Relaxed structures: ZnBi2F8

In ZnBi2F8, one F atom in 32 (next to 1 Bi and 1 Zn) was replaced by O, S or Cl. All runs used one cell of 44 atoms, in which the atoms and the lattice relaxed.

O substituting for F (next to 1 Bi and 1 Zn) in ZnBi2F8 (C2/m), 1 in 32, spin-polarized, relaxed in HSE06:
44
Lattice="1.6494 7.3076 -4.5395 -1.6494 7.3076 4.5395 9.9243 0 -0.1369" pbc="T T T"
F 5.508 7.308 -3.92
F 9.91 7.308 -3.545
F 2.582 5.942 -3.339
F 2.582 8.674 -3.339
Bi 7.825 7.308 -3.104
Bi 8.711 3.65 -1.644
Bi 3.784 7.308 -1.643
Bi 8.711 10.966 -1.644
F 4.047 5.024 -1.298
F 8.928 5.917 -1.311
F 8.928 8.698 -1.311
F 4.047 9.591 -1.298
F 3.99 2.27 -1.237
F 6.655 3.612 -1.151
F 6.655 11.004 -1.151
F 3.99 12.345 -1.237
O 1.709 7.308 -1.002
F 6.131 7.308 -0.774
F 1.116 3.643 -0.701
F 1.116 10.972 -0.701
Zn 4.963 3.657 -0.072
Zn 9.902 7.308 -0.144
Zn 4.963 10.958 -0.072
F 8.804 3.654 0.562
F 3.84 7.308 0.585
F 8.804 10.961 0.562
F 3.263 3.717 0.994
F 8.245 7.308 0.968
F 3.263 10.898 0.994
F 5.896 2.273 1.122
F 5.932 5.04 1.095
F 5.932 9.575 1.095
F 5.896 12.342 1.122
F 0.942 5.923 1.216
F 0.942 8.692 1.216
Bi 6.171 7.308 1.419
Bi 1.212 3.66 1.52
Bi 1.212 10.955 1.52
Bi 2.106 7.308 2.952
F 7.308 5.928 3.225
F 7.308 8.687 3.225
F 0.06 7.308 3.485
F 4.454 7.308 3.767
Zn 8.265 7.308 4.384

O substituting for F (next to 1 Bi and 1 Zn) in ZnBi2F8 (C2/m), 1 in 32, spin-polarized, relaxed in PBEsol:
44
Lattice="1.584 7.3125 -4.416 -1.584 7.3125 4.416 9.8186 0 -0.0289" pbc="T T T"
F 5.411 7.313 -3.722
F 9.809 7.313 -3.296
F 2.54 5.948 -3.236
F 2.54 8.677 -3.236
Bi 7.685 7.313 -2.882
Bi 8.63 3.658 -1.586
Bi 3.727 7.313 -1.599
Bi 8.63 10.967 -1.586
F 3.93 2.281 -1.187
F 3.918 5.022 -1.185
F 8.772 5.925 -1.178
F 8.772 8.7 -1.178
F 3.918 9.603 -1.185
F 3.93 12.344 -1.187
F 6.549 3.663 -1.093
F 6.549 10.962 -1.093
O 1.639 7.313 -1.016
F 6.086 7.313 -0.761
F 1.118 3.643 -0.741
F 1.118 10.982 -0.741
Zn 9.816 7.313 -0.052
Zn 4.906 3.658 -0.016
Zn 4.906 10.967 -0.016
F 8.688 3.652 0.715
F 3.773 7.313 0.696
F 8.688 10.973 0.715
F 3.254 3.641 1.048
F 3.254 10.984 1.048
F 5.902 2.282 1.138
F 5.891 5.033 1.147
F 8.212 7.313 1.066
F 5.891 9.592 1.147
F 5.902 12.343 1.138
F 0.989 5.934 1.179
F 0.989 8.691 1.179
Bi 6.109 7.313 1.517
Bi 1.178 3.656 1.569
Bi 1.178 10.969 1.569
Bi 2.164 7.313 2.834
F 7.232 5.947 3.224
F 7.232 8.678 3.224
F 0.091 7.313 3.373
F 4.493 7.313 3.639
Zn 8.23 7.313 4.363

O substituting for F (next to 1 Bi and 1 Zn) in ZnBi2F8 (C2/m), 1 in 32, spin-polarized, relaxed in r2SCAN:
44
Lattice="1.5936 7.2997 -4.4491 -1.5936 7.2997 4.4491 9.8222 0 -0.0492" pbc="T T T"
F 5.409 7.3 -3.789
F 2.552 5.935 -3.282
F 9.815 7.3 -3.339
F 2.552 8.664 -3.282
Bi 7.702 7.3 -2.934
Bi 8.631 3.649 -1.599
Bi 3.749 7.3 -1.621
Bi 8.631 10.95 -1.599
F 3.929 2.272 -1.18
F 3.953 5.018 -1.209
F 8.788 5.913 -1.192
F 8.788 8.687 -1.192
F 3.953 9.582 -1.209
F 3.929 12.327 -1.18
F 6.557 3.638 -1.117
F 6.557 10.961 -1.117
O 1.655 7.3 -1.019
F 1.127 3.64 -0.711
F 6.09 7.3 -0.742
F 1.127 10.959 -0.711
Zn 9.803 7.3 -0.062
Zn 4.91 3.652 -0.028
Zn 4.91 10.948 -0.028
F 3.766 7.3 0.648
F 8.685 3.645 0.666
F 8.685 10.955 0.666
F 3.254 3.677 1.048
F 3.254 10.923 1.048
F 5.886 2.275 1.129
F 5.893 5.028 1.125
F 8.195 7.3 1.067
F 5.893 9.572 1.125
F 5.886 12.324 1.129
F 0.965 5.922 1.185
F 0.965 8.678 1.185
Bi 6.102 7.3 1.505
Bi 1.185 3.651 1.559
Bi 1.185 10.948 1.559
Bi 2.144 7.3 2.859
F 7.231 5.93 3.248
F 7.231 8.669 3.248
F 0.081 7.3 3.388
F 4.49 7.3 3.696
Zn 8.224 7.3 4.377

S substituting for F (next to 1 Bi and 1 Zn) in ZnBi2F8 (C2/m), 1 in 32, spin-polarized, relaxed in HSE06:
44
Lattice="1.7136 7.319 -4.6345 -1.6745 7.2632 4.5568 10.0171 0.0271 -0.203" pbc="T T T"
F 5.619 7.363 -4.026
F 2.959 5.922 -3.761
F 10.041 7.124 -3.722
Bi 7.953 7.315 -3.25
F 2.518 8.611 -3.26
Bi 3.974 7.284 -1.751
Bi 8.819 11.009 -1.826
Bi 8.761 3.695 -1.586
F 4.321 5.055 -1.46
F 9.097 8.724 -1.496
F 4.234 9.62 -1.465
F 4.03 2.298 -1.263
S 1.557 6.391 -1.27
F 4.057 12.346 -1.293
F 6.707 3.514 -1.161
F 8.678 5.951 -1.239
F 6.79 11.095 -1.226
F 6.237 7.351 -0.822
F 1.224 10.872 -0.847
F 0.992 3.459 -0.573
Zn 9.892 7.375 -0.168
Zn 5.078 10.97 -0.166
Zn 4.985 3.682 -0.098
F 9.036 11.023 0.375
F 3.967 7.356 0.468
F 8.808 3.704 0.596
F 3.227 3.901 0.902
F 3.351 10.758 0.857
F 8.309 7.609 0.957
F 6.029 9.591 1.02
F 5.869 2.316 1.14
F 5.981 5.057 1.053
F 1.047 8.68 1.075
F 5.923 12.357 1.054
Bi 1.298 10.968 1.335
F 0.772 5.894 1.404
Bi 6.223 7.371 1.368
Bi 1.223 3.641 1.606
Bi 2.077 7.342 2.969
F 7.499 5.96 3.089
F 7.246 8.691 3.298
F 0.059 7.65 3.496
F 4.456 7.303 3.74
Zn -1.651 7.293 4.526

S substituting for F (next to 1 Bi and 1 Zn) in ZnBi2F8 (C2/m), 1 in 32, spin-polarized, relaxed in PBEsol:
44
Lattice="1.5992 7.3015 -4.429 -1.575 7.2509 4.3576 9.8739 0.0179 -0.014" pbc="T T T"
F 5.447 7.345 -3.687
F 2.9 5.928 -3.574
F 9.862 6.914 -3.347
F 2.315 8.581 -2.973
Bi 7.734 7.285 -2.874
Bi 3.863 7.252 -1.66
Bi 8.683 10.996 -1.64
Bi 8.654 3.673 -1.488
F 4.338 5.027 -1.451
F 4.236 9.629 -1.466
F 8.996 8.676 -1.352
S 1.471 6.185 -1.187
F 3.896 2.318 -1.111
F 6.637 11.317 -1.063
F 3.88 12.327 -1.108
F 6.609 3.343 -1.004
F 8.435 5.941 -1.004
F 6.139 7.377 -0.812
F 1.17 10.88 -0.837
F 1.019 3.309 -0.639
Zn 4.973 10.948 -0.071
Zn 0.023 0.032 -0.011
Zn 4.925 3.685 0.001
Zn 9.784 7.334 -0.016
F 3.866 7.324 0.64
F 8.839 10.961 0.651
F 8.709 3.704 0.787
F 3.196 4.136 0.866
F 3.287 10.532 0.869
F 1.103 8.652 1.012
F 6.045 9.596 1.045
F 6.021 5.057 1.051
F 8.237 7.716 1.07
F 5.747 12.302 1.233
F 5.727 2.338 1.31
Bi 1.255 10.925 1.435
F 0.73 5.906 1.452
Bi 6.144 7.352 1.501
Bi 1.202 3.628 1.596
Bi 2.142 7.312 2.823
F 7.488 5.972 3.036
F 7.132 8.652 3.343
F 0.122 7.739 3.396
F 4.497 7.279 3.581

S substituting for F (next to 1 Bi and 1 Zn) in ZnBi2F8 (C2/m), 1 in 32, spin-polarized, relaxed in r2SCAN:
44
Lattice="1.6058 7.2842 -4.4525 -1.5907 7.2402 4.3881 9.8915 0.0116 -0.0328" pbc="T T T"
F 5.447 7.327 -3.739
F 9.859 6.887 -3.414
F 2.313 8.556 -3
Bi 7.762 7.264 -2.919
Bi 3.889 7.234 -1.67
Bi 8.688 10.968 -1.655
Bi 8.671 3.655 -1.489
F 4.381 5.026 -1.462
F 4.263 9.614 -1.477
F 9.023 8.642 -1.363
S 1.491 6.181 -1.169
F 3.915 2.303 -1.111
F 6.654 11.309 -1.071
F 3.885 12.302 -1.102
F 6.632 3.325 -1.016
F 8.449 5.927 -1.003
F 6.145 7.366 -0.79
F 1.181 10.838 -0.824
F 1.025 3.274 -0.615
Zn 4.982 10.929 -0.075
Zn 0.023 0.027 -0.013
Zn 4.933 3.679 -0.015
Zn 9.772 7.296 -0.006
F 3.875 7.319 0.601
F 8.856 10.933 0.606
F 8.723 3.689 0.751
F 1.314 13.141 0.769
F 3.198 4.141 0.864
F 3.291 10.502 0.873
F 6.026 5.049 1.032
F 1.075 8.637 1.016
F 6.038 9.573 1.037
F 8.223 7.715 1.072
F 5.733 12.285 1.232
F 5.713 2.338 1.306
Bi 1.26 10.896 1.412
F 0.671 5.889 1.483
Bi 6.142 7.339 1.493
Bi 1.21 3.616 1.593
Bi 2.115 7.298 2.856
F 7.512 5.948 3.042
F 0.106 7.736 3.418
F 7.137 8.642 3.367
F 4.483 7.269 3.626

Cl substituting for F (next to 1 Bi and 1 Zn) in ZnBi2F8 (C2/m), 1 in 32, relaxed in HSE06 (doubtful: two programs disagree under PBEsol):
44
Lattice="1.7238 7.2978 -4.5949 -1.6833 7.2626 4.5523 10.0571 0.028 -0.21" pbc="T T T"
Zn 1.732 7.317 -4.575
F 5.591 7.339 -3.938
F 10.013 7.111 -3.793
F 2.972 5.891 -3.738
Bi 7.987 7.302 -3.213
F 2.54 8.639 -3.236
Bi 8.891 10.978 -1.809
Bi 4.041 7.282 -1.715
Bi 8.806 3.672 -1.611
F 4.374 5.054 -1.476
F 9.176 8.675 -1.481
F 4.31 9.601 -1.48
F 4.056 2.293 -1.269
F 4.098 12.324 -1.286
F 6.754 3.502 -1.158
F 8.8 5.943 -1.231
Cl 1.636 6.456 -1.191
F 6.862 11.087 -1.194
F 6.225 7.315 -0.834
F 1.255 10.844 -0.844
F 1.006 3.496 -0.625
Zn 5.125 10.958 -0.17
Zn 5.023 3.678 -0.11
Zn 9.921 7.316 -0.115
F 9.109 10.997 0.388
F 4.005 7.399 0.486
F 8.873 3.675 0.573
F 3.384 10.723 0.841
F 3.262 3.89 0.869
F 8.286 7.624 0.93
F 6.021 5.052 1.045
F 6.061 9.572 1.02
F 5.901 2.313 1.138
F 1.049 8.645 1.074
F 5.947 12.334 1.082
Bi 1.338 10.944 1.334
Bi 6.234 7.356 1.412
F 0.638 5.915 1.498
Bi 1.242 3.648 1.553
Bi 2.024 7.337 2.991
F 7.543 5.952 3.066
F 7.273 8.68 3.277
F 0.018 7.708 3.526
F 4.401 7.316 3.734

Cl substituting for F (next to 1 Bi and 1 Zn) in ZnBi2F8 (C2/m), 1 in 32, relaxed in PBEsol (doubtful: two programs disagree under PBEsol):
44
Lattice="1.6151 7.2691 -4.4023 -1.5894 7.2475 4.3774 9.9133 0.0181 -0.0326" pbc="T T T"
Zn 1.631 7.282 -4.368
F 2.93 5.888 -3.568
F 5.438 7.325 -3.636
F 9.828 6.873 -3.467
F 2.34 8.588 -2.951
Bi 7.796 7.264 -2.876
Bi 3.95 7.264 -1.644
Bi 8.757 10.953 -1.629
Bi 8.692 3.637 -1.52
F 4.362 5.015 -1.456
F 4.287 9.596 -1.463
F 9.099 8.611 -1.357
F 3.926 2.309 -1.133
F 3.924 12.287 -1.113
F 6.648 3.337 -1.007
F 8.576 5.924 -1.015
Cl 1.583 6.232 -1.048
F 6.714 11.272 -1.03
F 6.137 7.321 -0.81
F 1.202 10.835 -0.83
F 1.028 3.361 -0.687
Zn 5.019 10.927 -0.076
Zn 4.961 3.674 -0.012
Zn 9.789 7.265 0.051
F 3.911 7.362 0.646
F 8.912 10.93 0.65
F 8.76 3.674 0.753
F 3.241 4.075 0.87
F 3.319 10.512 0.862
F 6.055 5.042 1.046
F 8.195 7.743 1.033
F 1.097 8.61 1.024
F 6.05 9.562 1.058
F 5.768 2.33 1.303
F 5.771 12.272 1.256
Bi 1.295 10.907 1.428
Bi 6.139 7.324 1.549
Bi 1.209 3.65 1.551
F 0.561 5.92 1.585
Bi 2.071 7.312 2.852
F 7.555 5.951 3.016
F 7.16 8.64 3.343
F 0.082 7.816 3.456
F 4.443 7.295 3.587
